Monoclinic MgZn4HgSe4Te2 from first principles

This crystal was modelled from MgZn5Se4Te2 (P31m; itself made from ZnSe by substitution) by replacing 20% of the Zn by Hg in an ordered pattern.

How was it computed?
We optimised the atoms and lattice with plane-wave r2SCAN in our DFT code, keeping the symmetry. We then ran the hybrid HSE06 (VASP) on the result. For comparison we relaxed it with PBEsol (our DFT code).

Computing times, on virtual CPUs of a shared Intel Xeon server
Method | k-points | One run
r2SCAN (our DFT code) | 4×4×4 | 2.9 min on 1 CPU
r2SCAN (VASP) | 4×4×4 | not given
PBEsol (our DFT code) | 4×4×4 | 2.1 min on 1 CPU
sX-LDA (VASP) | 2×2×2 | not given
HSE06 (VASP) | 2×2×2 | not given
One run is the wall time to compute the 12-atom cell from scratch, at fixed geometry with those k-points, plus any analysis of its bands, orbitals and charges, which differs between methods.

Spin-orbit coupling is left out of the properties listed below, though the crystal holds Hg and Te.

Where are the atoms?
The crystal is monoclinic (Cm). Its primitive cell in POSCAR format:
MgZn4HgSe4Te2
1.0
7.2871 0 0.0096
-3.6436 6.2794 -0.0048
0.0091 0 6.8917
Mg Hg Zn Se Te
1 1 4 4 2
Direct
0.9947 0 0.504
0.3254 0 0.007
0.3334 0.6631 0.4808
0.6787 0.6805 0.0142
0.6704 0.3369 0.4808
0.9983 0.3195 0.0142
0.3398 0 0.3974
0.6589 0.6594 0.3698
0.9995 0.3406 0.3698
0.9789 0 0.8816
0.3337 0.6454 0.8653
0.6883 0.3546 0.8653

What does the calculation predict?
Property | Method and value
Band gap (eV) | r2SCAN gives 1.30, HSE06 gives 1.74, PBEsol gives 0.75
Formation energy (eV/atom) | r2SCAN gives −0.747, PBEsol gives −0.585
Volume per atom (Å³) | r2SCAN gives 26.28, PBEsol gives 25.79
Bulk modulus (GPa) | PBEsol gives 54

In r2SCAN the gap is direct; the valence edge is mainly Te p and Se p; the conduction edge is mainly Zn s and Se s.

What is known of its stability?
At 0 K, r2SCAN finds no imaginary vibration at the zone centre. Its r2SCAN energy of mixing from MgZn5Se4Te2 and MgHg5Se4Te2 in the P31m structure is +6 meV/atom.